Relaxed structures: PbTiO3

In PbTiO3, every Ti atom was replaced by Zr, Nb, Sn or Hf. Each began in the structure of PbTiO3, and the atoms and the lattice relaxed within its symmetry.

PbTiO3 (Pm-3m), unstable to distortion according to a learned potential, relaxed in TPSS (VASP):
{"group": "Pm-3m", "cell": {"a": 3.951}, "sites": [["O", "3c", 0, 0.5, 0.5], ["Pb", "1a", 0, 0, 0], ["Ti", "1b", 0.5, 0.5, 0.5]]}

PbZrO3 (Pm-3m), unstable to distortion according to a learned potential, relaxed in TPSS (VASP):
{"group": "Pm-3m", "cell": {"a": 4.171}, "sites": [["O", "3c", 0, 0.5, 0.5], ["Pb", "1a", 0, 0, 0], ["Zr", "1b", 0.5, 0.5, 0.5]]}

PbNbO3 (Pm-3m), relaxed in TPSS (VASP):
{"group": "Pm-3m", "cell": {"a": 4.068}, "sites": [["Nb", "1b", 0.5, 0.5, 0.5], ["O", "3c", 0, 0.5, 0.5], ["Pb", "1a", 0, 0, 0]]}

PbSnO3 (Pm-3m), unstable to distortion according to a learned potential, relaxed in TPSS (VASP):
{"group": "Pm-3m", "cell": {"a": 4.105}, "sites": [["O", "3c", 0, 0.5, 0.5], ["Pb", "1a", 0, 0, 0], ["Sn", "1b", 0.5, 0.5, 0.5]]}

PbHfO3 (Pm-3m), unstable to distortion according to a learned potential, relaxed in TPSS (VASP):
{"group": "Pm-3m", "cell": {"a": 4.135}, "sites": [["Hf", "1b", 0.5, 0.5, 0.5], ["O", "3c", 0, 0.5, 0.5], ["Pb", "1a", 0, 0, 0]]}

PbNbO3 (Pm-3m), held on the lattice of PbTiO3, relaxed in r2SCAN (VASP):
{"group": "Pm-3m", "cell": {"a": 3.94}, "sites": [["Nb", "1b", 0.5, 0.5, 0.5], ["O", "3c", 0, 0.5, 0.5], ["Pb", "1a", 0, 0, 0]]}

PbNbO3 (Pm-3m), held on the lattice of PbTiO3, relaxed in PBEsol (Quantum ESPRESSO):
{"group": "Pm-3m", "cell": {"a": 3.917}, "sites": [["Nb", "1b", 0.5, 0.5, 0.5], ["O", "3c", 0, 0.5, 0.5], ["Pb", "1a", 0, 0, 0]]}

PbNbO3 (Pm-3m), held on the lattice of PbTiO3, relaxed in AM05 (VASP):
{"group": "Pm-3m", "cell": {"a": 3.917}, "sites": [["Nb", "1b", 0.5, 0.5, 0.5], ["O", "3c", 0, 0.5, 0.5], ["Pb", "1a", 0, 0, 0]]}

PbNbO3 (Pm-3m), held on the lattice of PbTiO3, relaxed in TPSS (VASP):
{"group": "Pm-3m", "cell": {"a": 3.951}, "sites": [["Nb", "1b", 0.5, 0.5, 0.5], ["O", "3c", 0, 0.5, 0.5], ["Pb", "1a", 0, 0, 0]]}
